Relaxed structures: Si5C3

In Si5C3, every Si atom was replaced by Ge or Sn. Each began in the structure of Si5C3, and the atoms and the lattice relaxed within its symmetry.

Si5C3 (I-42m), relaxed in SCAN+rVV10 (VASP):
{"group": "I-42m", "cell": {"a": 4.638, "c": 9.192}, "sites": [["C", "2b", 0, 0, 0.5], ["C", "4d", 0, 0.5, 0.25], ["Si", "2a", 0, 0, 0], ["Si", "8i", 0.221, 0.221, 0.3646]]}

Si5C3 (I-42m), relaxed in optB88-vdW (SIESTA):
{"group": "I-42m", "cell": {"a": 4.71, "c": 9.33}, "sites": [["C", "2b", 0, 0, 0.5], ["C", "4d", 0, 0.5, 0.25], ["Si", "2a", 0, 0, 0], ["Si", "8i", 0.2214, 0.2214, 0.3649]]}

Ge5C3 (I-42m), relaxed in PBEsol (Quantum ESPRESSO):
{"group": "I-42m", "cell": {"a": 4.857, "c": 9.605}, "sites": [["C", "2b", 0, 0, 0.5], ["C", "4d", 0, 0.5, 0.25], ["Ge", "2a", 0, 0, 0], ["Ge", "8i", 0.2214, 0.2214, 0.3652]]}

Ge5C3 (I-42m), relaxed in SCAN+rVV10 (VASP):
{"group": "I-42m", "cell": {"a": 4.854, "c": 9.616}, "sites": [["C", "2b", 0, 0, 0.5], ["C", "4d", 0, 0.5, 0.25], ["Ge", "2a", 0, 0, 0], ["Ge", "8i", 0.2222, 0.2222, 0.3657]]}

Ge5C3 (I-42m), relaxed in optB88-vdW (SIESTA):
{"group": "I-42m", "cell": {"a": 4.958, "c": 9.804}, "sites": [["C", "2b", 0, 0, 0.5], ["C", "4d", 0, 0.5, 0.25], ["Ge", "2a", 0, 0, 0], ["Ge", "8i", 0.2223, 0.2223, 0.3658]]}

Sn5C3 (I-42m), relaxed in PBEsol (Quantum ESPRESSO):
{"group": "I-42m", "cell": {"a": 5.457, "c": 10.577}, "sites": [["C", "2b", 0, 0, 0.5], ["C", "4d", 0, 0.5, 0.25], ["Sn", "2a", 0, 0, 0], ["Sn", "8i", 0.2129, 0.2129, 0.3612]]}

Sn5C3 (I-42m), relaxed in SCAN+rVV10 (VASP):
{"group": "I-42m", "cell": {"a": 5.462, "c": 10.675}, "sites": [["C", "2b", 0, 0, 0.5], ["C", "4d", 0, 0.5, 0.25], ["Sn", "2a", 0, 0, 0], ["Sn", "8i", 0.2145, 0.2145, 0.3623]]}

Ge5C3 (I-42m), held on the lattice of Si5C3, relaxed in r2SCAN (VASP):
{"group": "I-42m", "cell": {"a": 4.646, "c": 9.208}, "sites": [["C", "2b", 0, 0, 0.5], ["C", "4d", 0, 0.5, 0.25], ["Ge", "2a", 0, 0, 0], ["Ge", "8i", 0.221, 0.221, 0.3645]]}

Ge5C3 (I-42m), held on the lattice of Si5C3, relaxed in PBEsol (Quantum ESPRESSO):
{"group": "I-42m", "cell": {"a": 4.643, "c": 9.177}, "sites": [["C", "2b", 0, 0, 0.5], ["C", "4d", 0, 0.5, 0.25], ["Ge", "2a", 0, 0, 0], ["Ge", "8i", 0.2201, 0.2201, 0.364]]}

Ge5C3 (I-42m), held on the lattice of Si5C3, relaxed in SCAN+rVV10 (VASP):
{"group": "I-42m", "cell": {"a": 4.638, "c": 9.192}, "sites": [["C", "2b", 0, 0, 0.5], ["C", "4d", 0, 0.5, 0.25], ["Ge", "2a", 0, 0, 0], ["Ge", "8i", 0.2208, 0.2208, 0.3646]]}
